Relaxed structures: CsPbBr3

In CsPbBr3, every Br atom was replaced by Cl or I. Each began in the structure of CsPbBr3, and the atoms and the lattice relaxed within its symmetry.

CsPbI3 (I4/mcm), relaxed in PBE (VASP):
{"group": "I4/mcm", "cell": {"a": 8.85, "c": 12.973}, "sites": [["Cs", "4b", 0, 0.5, 0.25], ["I", "4a", 0, 0, 0.25], ["I", "8h", 0.1858, 0.3142, 0.5], ["Pb", "4c", 0, 0, 0]]}

CsPbCl3 (I4/mcm), held on the lattice of CsPbBr3, relaxed in PBE (VASP):
{"group": "I4/mcm", "cell": {"a": 8.325, "c": 12.149}, "sites": [["Cl", "4a", 0, 0, 0.25], ["Cl", "8h", 0.2112, 0.2888, 0.5], ["Cs", "4b", 0, 0.5, 0.25], ["Pb", "4c", 0, 0, 0]]}
